Relaxed structures: GeO2

One point defect at a time was put into strained GeO2: O vacancy; Ge vacancy. The perfect cell has 24 atoms. Its lattice was held, and the atoms relaxed.

GeO2 (Pnnm), under -1% of biaxial strain in the (100) plane, relaxed in PBEsol (GPAW):
{"group": "Pnnm", "cell": {"a": 4.386, "b": 4.499, "c": 2.857}, "sites": [["Ge", "2a", 0, 0, 0], ["O", "4g", 0.2013, 0.1872, 0.5]]}

A neutral O vacancy in GeO2 (Pnnm), under -1% of biaxial strain in the (100) plane, 24-atom cell, relaxed in PBEsol (GPAW):
23
Lattice="-4.3862 0 -4.4989 -4.3862 0 4.4989 4.3862 5.7137 0" pbc="T T T"
Ge -4.43 0 -4.447
O -3.449 1.418 -3.718
O -5.67 0 -3.118
O -1.328 2.916 -3.082
Ge -2.174 1.442 -2.27
Ge -2.264 4.364 -2.184
O -3.062 0 -1.418
O -3.082 2.826 -1.395
O -0.811 1.414 -0.905
O -5.289 1.418 -0.819
O -0.903 4.296 -0.819
Ge -4.378 0 -0.012
Ge -4.402 2.854 0.015
Ge -0.016 2.859 0.015
O -3.449 4.295 0.781
O -3.527 1.419 0.859
O 0.859 4.295 0.859
O -5.687 0 1.404
O -1.328 2.798 1.417
Ge -2.174 4.272 2.228
Ge -2.264 1.349 2.315
O -3.082 2.887 3.104
O -0.811 4.3 3.594

A neutral Ge vacancy in GeO2 (Pnnm), under -1% of biaxial strain in the (100) plane, 24-atom cell, spin-polarized, relaxed in PBEsol (GPAW):
{"group": "C2/m", "cell": {"a": 8.772, "b": 11.427, "c": 6.283, "beta": 134.27}, "sites": [["Ge", "2d", 0, 0.5, 0.5], ["Ge", "4g", 0, 0.1243, 0], ["Ge", "4g", 0, 0.3756, 0], ["Ge", "4h", 0, 0.244, 0.5], ["O", "4i", 0.0042, 0.5, 0.8088], ["O", "4i", 0.0065, 0, 0.8148], ["O", "8j", 0.0031, 0.2481, 0.8069], ["O", "8j", 0.1932, 0.3743, 0.6893], ["O", "8j", 0.2035, 0.1288, 0.6983]]}
